Computed properties of VMn2Al5 (I4/mmm)

The starting structure is a calculated one from the Alexandria database (agm002196513).

How was it computed?
PBEsol: plane-wave DFT (our DFT code), gave the structure
SevenNet-0: machine-learned potential, relaxed for itself

Computing times, on virtual CPUs of a shared AMD EPYC server
Method | k-points | One run
PBEsol (our DFT code) | 9×9×9 | 46 s on 1 CPU
r2SCAN (VASP) | 9×9×9 | not given
SevenNet-0 | n/a | under 1 s on 1 CPU
PBEsol+DMFT (w2dynamics) | 10×10×10 | not given
One run is the wall time to compute the 8-atom cell from scratch, at fixed geometry with those k-points, plus any analysis of its bands, orbitals and charges, which differs between methods. DMFT's k-points and times are for primitive cells, which can have fewer atoms, and one run covers its bands and all the iterations of its loop.

The formation energy's elemental references include antiferromagnetic fcc Mn. The spins were started parallel, and another order may lie lower.

What does the calculation predict?
Formation energy (eV/atom): PBEsol gives −0.242, SevenNet-0 gives −0.257
Spin moment per atom (μB): PBEsol gives 0.51
Volume per atom (Å³): PBEsol gives 13.60, SevenNet-0 gives 13.91
Bulk modulus (GPa): PBEsol gives 137, SevenNet-0 gives 117

It has no band gap in PBEsol, and the states at the Fermi level are mainly Mn d and V d. The hybrid HSE06 in our DFT code has no result, as its electronic state failed the program's own checks. The hybrid HSEsol in our DFT code has no result, as its electronic state failed the program's own checks. Dynamical mean-field theory (PBEsol+DMFT in w2dynamics; U = 6 eV and J = 0.76 eV on Mn d; U = 4.9 eV and J = 0.64 eV on V d) describes the paramagnet at 600 K. Such results depend on U and J. The paramagnet is a bad metal, in which d electrons of Mn scatter too strongly to form quasiparticles, so it has no mass enhancement. It has unscreened d moments of up to 2.1 μB.

What is known of its stability?
At 0 K, PBEsol finds no imaginary vibration at the zone centre.

Where are the atoms?
The crystal is tetragonal (I4/mmm). Its primitive cell in JSON:
{"lattice_angstrom": [[-3.8143, 0.0, 0.0], [0.0, 3.8143, 0.0], [1.9071, -1.9071, -7.4788]], "species": ["Al", "Al", "Al", "Al", "Al", "V", "Mn", "Mn"], "fractional": [[0.5, 0.5, 0.0], [0.8642, 0.3642, 0.7284], [0.1358, 0.6358, 0.2716], [0.3642, 0.8642, 0.7284], [0.6358, 0.1358, 0.2716], [0.0, 0.0, 0.0], [0.7532, 0.7532, 0.5065], [0.2468, 0.2468, 0.4935]]}